Trigonal Y8C3N from first principles

The starting structure is a calculated one from the Alexandria database (agm006022535).

Structure relaxed by r2SCAN in our DFT code. Relaxed separately: PBEsol (our DFT code), the machine-learned potential MACE-MPA-0 and the hybrid HSE06 (our DFT code).

Computing times, on virtual CPUs of a shared AMD EPYC server
Method | k-points | One run
r2SCAN (our DFT code) | 5×5×5 | 44 s on 1 CPU
r2SCAN (VASP) | 5×5×5 | not given
PBEsol (our DFT code) | 5×5×5 | 21 s on 1 CPU
SCAN+rVV10 (VASP) | 5×5×5 | not given
r2SCAN+SOC (our DFT code) | 5×5×5 | 55 s on 2 CPUs
HSE06 (our DFT code) | 5×5×5 | 47 s on 6 CPUs
MACE-MPA-0 | n/a | under 1 s on 1 CPU
One run is the wall time to compute the 12-atom cell from scratch, at fixed geometry with those k-points, plus any analysis of its bands, orbitals and charges, which differs between methods.

The formation energy's elemental references include diamond-cubic C. HSE06 tends to make a metal's bands too wide and its moments too large, so a GGA is often nearer to measurement. The density of states is a broadened average over interpolated bands, and can be 20% or more from the value at the Fermi level itself. The k-mesh alone can make changes of about 3% in the density of states, so its trend here is hardly resolved.

Trigonal, R-3m (No. 166, hexagonal axes), with a = 7.180 Å, c = 18.162 Å
C 9d (0, 1/2, 1/2)
N 3b (0, 0, 1/2)
Y 6c (0, 0, 0.2422), 18h (0.1672, 0.3344, 0.0928)

At 0 K, PBEsol finds no imaginary vibration at the zone centre.

Method | Formation energy (eV/atom) | Bulk modulus (GPa) | Density of states within 0.4 eV of E_F (states/eV per atom) | Shear modulus (GPa)
r2SCAN | −0.676 | n/a | 0.69 | n/a
PBEsol | −0.557 | 69 | 0.81 | 31
MACE-MPA-0 | −0.539 | 59 | n/a | 25
HSE06 | −0.623 | 75 | 0.49 | 44